Relaxed structures: Gd2O3

In Gd2O3, one O atom in 24 was replaced by H or P. All runs used one cell of 40 atoms, in which the atoms and the lattice relaxed.

Gd2O3 (Ia-3), spin-polarized, relaxed in HISS:
{"group": "Ia-3", "cell": {"a": 10.789}, "sites": [["Gd", "8b", 0.25, 0.25, 0.25], ["Gd", "24d", 0, 0.25, 0.4685], ["O", "48e", 0.1095, 0.1506, 0.6206]]}

H substituting for O in Gd2O3 (Ia-3), 1 in 24, spin-polarized, relaxed in PBEsol:
40
Lattice="-5.3674 5.3684 5.3792 5.3692 -5.3489 5.3614 5.3689 5.3503 -5.3596" pbc="T T T"
Gd 5.027 5.334 -2.671
Gd 2.649 8.007 -2.633
O 6.533 1.622 -1.286
O 4.124 3.743 -1.289
O 1.615 1.341 -1.171
O 3.784 6.65 -1.152
Gd 8.039 0.313 0.004
Gd 2.704 5.079 0.055
Gd 5.365 2.693 0.333
Gd 0.041 8.011 0.312
O 3.756 1.306 1.189
O -1.191 1.592 1.311
O 1.178 3.768 1.254
O 1.657 6.67 1.25
O 1.302 -1.165 1.611
O 6.658 1.154 1.607
O 4.069 4.213 1.626
O -1.284 6.517 1.614
Gd 2.694 -2.656 2.696
Gd 5.003 0.075 2.678
Gd 2.662 2.691 2.684
Gd 0.344 5.361 2.693
Gd -2.607 7.959 2.652
H 6.676 -1.217 3.712
O 1.29 1.17 3.751
O -1.303 4.191 3.764
O 4.067 6.532 3.789
O 4.139 1.656 4.065
O 6.549 3.799 4.081
O 3.83 -1.276 4.199
O 1.605 4.072 4.185
Gd 0 2.695 5.045
Gd 5.329 -2.719 5.084
Gd 2.688 0.329 5.353
Gd -2.68 5.041 5.379
O 1.605 -1.292 6.54
O 3.761 4.052 6.549
O 1.201 1.625 6.666
O -1.17 3.777 6.677
Gd 0.334 0.03 8.053

H substituting for O in Gd2O3 (Ia-3), 1 in 24, spin-polarized, relaxed in r2SCAN:
40
Lattice="-5.4059 5.4108 5.4192 5.4167 -5.3848 5.404 5.3976 5.3765 -5.3932" pbc="T T T"
Gd 5.062 5.355 -2.697
Gd 2.621 8.015 -2.611
O 6.565 1.64 -1.292
O 4.135 3.765 -1.3
O 1.637 1.35 -1.165
O 3.836 6.682 -1.143
Gd 8.096 0.299 0.008
Gd 2.676 5.131 0.013
Gd 5.392 2.716 0.338
Gd 0.074 8.018 0.299
O 3.787 1.32 1.215
O 1.165 3.803 1.25
O -1.205 1.6 1.327
O 1.707 6.708 1.309
O 1.319 -1.183 1.624
O 6.698 1.156 1.578
O 4.081 4.259 1.637
O -1.282 6.543 1.617
Gd 2.731 -2.661 2.727
Gd 2.674 2.719 2.694
Gd 0.345 5.395 2.728
Gd -2.619 8.006 2.665
Gd 5.072 0.111 2.757
H 6.716 -1.288 3.674
O 1.299 1.166 3.773
O -1.318 4.216 3.803
O 4.097 6.579 3.831
O 4.121 1.705 4.107
O 6.59 3.848 4.13
O 1.612 4.103 4.214
O 3.874 -1.27 4.256
Gd 5.37 -2.746 5.13
Gd 0.003 2.719 5.095
Gd 2.697 0.336 5.401
Gd -2.683 5.085 5.434
O 1.617 -1.303 6.6
O 3.792 4.065 6.591
O 1.218 1.634 6.72
O -1.155 3.809 6.747
Gd 0.335 0.031 8.116

H substituting for O in Gd2O3 (Ia-3), 1 in 24, spin-polarized, relaxed in HSE06:
40
Lattice="-5.4079 5.4105 5.4184 5.4199 -5.3865 5.4063 5.3996 5.3781 -5.3943" pbc="T T T"
Gd 5.059 5.357 -2.697
Gd 2.623 8.015 -2.612
O 6.571 1.639 -1.289
O 4.14 3.765 -1.3
O 1.634 1.349 -1.168
O 3.839 6.682 -1.145
Gd 8.1 0.304 0.009
Gd 2.687 5.132 0.027
Gd 5.397 2.716 0.341
Gd 0.07 8.019 0.296
O 3.787 1.319 1.215
O -1.206 1.602 1.324
O 1.171 3.8 1.251
O 1.703 6.707 1.311
O 1.319 -1.184 1.624
O 6.698 1.154 1.583
O 4.089 4.256 1.637
O -1.284 6.548 1.62
Gd 2.729 -2.664 2.726
Gd 5.063 0.112 2.746
Gd 2.675 2.718 2.697
Gd 0.349 5.395 2.725
Gd -2.617 8.006 2.664
H 6.718 -1.293 3.684
O 1.3 1.168 3.774
O -1.318 4.214 3.802
O 4.101 6.58 3.83
O 4.123 1.7 4.106
O 6.595 3.846 4.131
O 1.613 4.105 4.213
O 3.873 -1.272 4.251
Gd 5.372 -2.744 5.128
Gd 0.003 2.719 5.09
Gd 2.703 0.338 5.4
Gd -2.688 5.08 5.431
O 1.62 -1.303 6.602
O 3.793 4.069 6.595
O 1.222 1.635 6.719
O -1.16 3.811 6.742
Gd 0.343 0.031 8.118
